Relaxed structures: RhPt2

One point defect at a time was put into strained RhPt2: Rh vacancy; Pt vacancy. The perfect cell has 27 atoms. Its lattice was held, and the atoms relaxed.

RhPt2 (P-3m1), under +1.5% of biaxial strain in the (0001) plane ({111} on the underlying cubic axes), relaxed in PBE (Quantum ESPRESSO):
{"group": "P-3m1", "cell": {"a": 2.819, "c": 6.695}, "sites": [["Pt", "2d", "1/3", "2/3", 0.6717], ["Rh", "1a", 0, 0, 0]]}

A neutral Rh vacancy in RhPt2 (P-3m1), under +1.5% of biaxial strain in the (0001) plane ({111} on the underlying cubic axes), 27-atom cell, relaxed in PBE (Quantum ESPRESSO):
{"group": "R-3m", "cell": {"a": 8.456, "c": 20.084}, "sites": [["Pt", "18h", 0.1086, 0.2171, 0.1072], ["Pt", "18h", 0.1108, 0.5554, 0.4426], ["Pt", "18h", 0.1108, 0.2216, 0.4422], ["Rh", "6c", 0, 0, 0.3333], ["Rh", "18f", 0, 0.3286, 0]]}

A neutral Pt vacancy in RhPt2 (P-3m1), under +1.5% of biaxial strain in the (0001) plane ({111} on the underlying cubic axes), 27-atom cell, relaxed in PBE (Quantum ESPRESSO):
{"group": "R3m", "cell": {"a": 8.456, "c": 20.084}, "sites": [["Pt", "3a", 0, 0, 0.1127], ["Pt", "3a", 0, 0, 0.4454], ["Pt", "9b", 0.2194, 0.1097, 0.6661], ["Pt", "9b", 0.2218, 0.4435, 0.6655], ["Pt", "9b", 0.2219, 0.4437, 0.999], ["Pt", "18c", 0.0099, 0.3426, 0.4465], ["Rh", "9b", 0.1077, 0.2155, 0.8878], ["Rh", "9b", 0.1104, 0.2208, 0.2205], ["Rh", "9b", 0.1111, 0.2221, 0.5555]]}
